Relaxed structures: AgCu2AuSn2

Hydrostatic pressure was applied to AgCu2AuSn2. The atoms and the lattice relaxed at each pressure.

AgCu2AuSn2 (I4mm), at 1.5 GPa, relaxed in PBEsol (VASP):
{"group": "I4mm", "cell": {"a": 4.087, "c": 12.594}, "sites": [["Ag", "2a", 0, 0, 0.1306], ["Au", "2a", 0, 0, 0.8692], ["Cu", "4b", 0, 0.5, 0.0008], ["Sn", "2a", 0, 0, 0.3473], ["Sn", "2a", 0, 0, 0.6514]]}

AgCu2AuSn2 (I4mm), at 3 GPa, relaxed in PBEsol (VASP):
{"group": "I4mm", "cell": {"a": 4.061, "c": 12.577}, "sites": [["Ag", "2a", 0, 0, 0.1312], ["Au", "2a", 0, 0, 0.8686], ["Cu", "4b", 0, 0.5, 0.0008], ["Sn", "2a", 0, 0, 0.347], ["Sn", "2a", 0, 0, 0.6515]]}

AgCu2AuSn2 (I4mm), at 4.5 GPa, relaxed in PBEsol (VASP):
{"group": "I4mm", "cell": {"a": 4.038, "c": 12.557}, "sites": [["Ag", "2a", 0, 0, 0.1316], ["Au", "2a", 0, 0, 0.8682], ["Cu", "4b", 0, 0.5, 0.0009], ["Sn", "2a", 0, 0, 0.3468], ["Sn", "2a", 0, 0, 0.6517]]}
